Relaxed structures: FeCo4Ni4

Films of FeCo4Ni4 with (001) faces were cut to different thicknesses. Each has the bulk's composition, and bare surfaces. Indices refer to the conventional cell of the ordered crystal (I4/mmm). The in-plane lattice was held at the bulk's, and all atoms relaxed.

The (001) surface of FeCo4Ni4 (I4/mmm), 3.5 Å film, spin-polarized, relaxed in r2SCAN:
18
Lattice="7.3877 0 0 0 7.3877 0 0 0 14.7369" pbc="T T F"
Co 1.235 1.235 6.518
Co 6.153 1.235 6.518
Fe 3.694 3.694 6.463
Co 1.235 6.153 6.518
Co 6.153 6.153 6.518
Ni 3.694 1.241 6.553
Ni 1.241 3.694 6.553
Ni 6.146 3.694 6.553
Ni 3.694 6.146 6.553
Ni 2.452 0 8.184
Ni 4.935 0 8.184
Ni 0 2.452 8.184
Co 2.459 2.459 8.218
Co 4.929 2.459 8.218
Ni 0 4.935 8.184
Co 2.459 4.929 8.218
Co 4.929 4.929 8.218
Fe 0 0 8.274

The (001) surface of FeCo4Ni4 (I4/mmm), 3.5 Å film, spin-polarized, relaxed in PBEsol:
18
Lattice="7.3698 0 0 0 7.3698 0 0 0 14.7369" pbc="T T F"
Ni 3.685 1.212 6.548
Ni 1.212 3.685 6.548
Fe 3.685 3.685 6.515
Ni 6.158 3.685 6.548
Ni 3.685 6.158 6.548
Co 1.223 1.223 6.589
Co 6.147 1.223 6.589
Co 1.223 6.147 6.589
Co 6.147 6.147 6.589
Co 2.462 2.462 8.148
Co 4.907 2.462 8.148
Co 2.462 4.907 8.148
Co 4.907 4.907 8.148
Fe 0 0 8.222
Ni 2.473 0 8.189
Ni 4.897 0 8.189
Ni 0 2.473 8.189
Ni 0 4.897 8.189

The (001) surface of FeCo4Ni4 (I4/mmm), 5.2 Å film, spin-polarized, relaxed in r2SCAN:
27
Lattice="7.3877 0 0 0 7.3877 0 0 0 16.4738" pbc="T T F"
Fe 3.694 3.694 6.433
Co 1.246 1.246 6.483
Ni 3.694 1.22 6.548
Co 6.142 1.246 6.483
Ni 1.22 3.694 6.548
Ni 6.168 3.694 6.548
Co 1.246 6.142 6.483
Co 6.142 6.142 6.483
Ni 3.694 6.168 6.548
Fe 0 0 8.237
Ni 2.433 0 8.237
Ni 4.955 0 8.237
Ni 0 2.433 8.237
Co 2.461 2.461 8.237
Co 4.927 2.461 8.237
Co 2.461 4.927 8.237
Co 4.927 4.927 8.237
Ni 0 4.955 8.237
Ni 3.694 1.22 9.925
Ni 1.22 3.694 9.925
Ni 6.168 3.694 9.925
Ni 3.694 6.168 9.925
Co 1.246 1.246 9.99
Co 6.142 1.246 9.99
Fe 3.694 3.694 10.041
Co 1.246 6.142 9.99
Co 6.142 6.142 9.99

The (001) surface of FeCo4Ni4 (I4/mmm), 5.2 Å film, spin-polarized, relaxed in PBEsol:
27
Lattice="7.3698 0 0 0 7.3698 0 0 0 16.4738" pbc="T T F"
Co 1.221 1.221 6.544
Co 6.149 1.221 6.544
Fe 3.685 3.685 6.518
Co 1.221 6.149 6.544
Co 6.149 6.149 6.544
Ni 3.685 1.226 6.55
Ni 1.226 3.685 6.55
Ni 6.144 3.685 6.55
Ni 3.685 6.144 6.55
Fe 0 0 8.237
Ni 2.446 0 8.237
Ni 4.924 0 8.237
Ni 0 2.446 8.237
Co 2.443 2.443 8.237
Co 4.927 2.443 8.237
Ni 0 4.924 8.237
Co 2.443 4.927 8.237
Co 4.927 4.927 8.237
Co 1.221 1.221 9.93
Ni 3.685 1.226 9.923
Co 6.149 1.221 9.93
Ni 1.226 3.685 9.923
Ni 6.144 3.685 9.923
Co 1.221 6.149 9.93
Ni 3.685 6.144 9.923
Co 6.149 6.149 9.93
Fe 3.685 3.685 9.956

The (001) surface of FeCo4Ni4 (I4/mmm), 6.9 Å film, spin-polarized, relaxed in r2SCAN:
36
Lattice="7.3877 0 0 0 7.3877 0 0 0 18.2107" pbc="T T F"
Fe 3.694 3.694 6.433
Co 1.248 1.248 6.463
Ni 3.694 1.214 6.535
Co 6.14 1.248 6.463
Ni 1.214 3.694 6.535
Ni 6.173 3.694 6.535
Co 1.248 6.14 6.463
Co 6.14 6.14 6.463
Ni 3.694 6.173 6.535
Fe 0 0 8.222
Ni 2.44 0 8.217
Ni 4.948 0 8.217
Ni 0 2.44 8.217
Co 2.451 2.451 8.203
Co 4.936 2.451 8.203
Ni 0 4.948 8.217
Co 2.451 4.936 8.203
Co 4.936 4.936 8.203
Co 1.242 1.242 10.008
Co 6.145 1.242 10.008
Ni 3.694 1.254 9.994
Ni 1.254 3.694 9.994
Fe 3.694 3.694 9.988
Ni 6.134 3.694 9.994
Co 1.242 6.145 10.008
Ni 3.694 6.134 9.994
Co 6.145 6.145 10.008
Ni 2.479 0 11.676
Ni 4.908 0 11.676
Co 2.446 2.446 11.748
Co 4.942 2.446 11.748
Ni 0 2.479 11.676
Ni 0 4.908 11.676
Co 2.446 4.942 11.748
Co 4.942 4.942 11.748
Fe 0 0 11.777

The (001) surface of FeCo4Ni4 (I4/mmm), 6.9 Å film, spin-polarized, relaxed in PBEsol:
36
Lattice="7.3698 0 0 0 7.3698 0 0 0 18.2107" pbc="T T F"
Fe 3.685 3.685 6.545
Co 1.219 1.219 6.56
Ni 3.685 1.211 6.554
Co 6.151 1.219 6.56
Ni 1.211 3.685 6.554
Ni 6.159 3.685 6.554
Co 1.219 6.151 6.56
Ni 3.685 6.159 6.554
Co 6.151 6.151 6.56
Fe 0 0 8.214
Ni 2.445 0 8.24
Ni 4.924 0 8.24
Ni 0 2.445 8.24
Co 2.444 2.444 8.203
Co 4.926 2.444 8.203
Ni 0 4.924 8.24
Co 2.444 4.926 8.203
Co 4.926 4.926 8.203
Co 1.241 1.241 10.007
Ni 3.685 1.239 9.971
Co 6.129 1.241 10.007
Ni 1.239 3.685 9.971
Fe 3.685 3.685 9.997
Ni 6.13 3.685 9.971
Co 1.241 6.129 10.007
Ni 3.685 6.13 9.971
Co 6.129 6.129 10.007
Fe 0 0 11.666
Ni 2.474 0 11.656
Ni 4.896 0 11.656
Ni 0 2.474 11.656
Co 2.466 2.466 11.651
Co 4.903 2.466 11.651
Ni 0 4.896 11.656
Co 2.466 4.903 11.651
Co 4.903 4.903 11.651
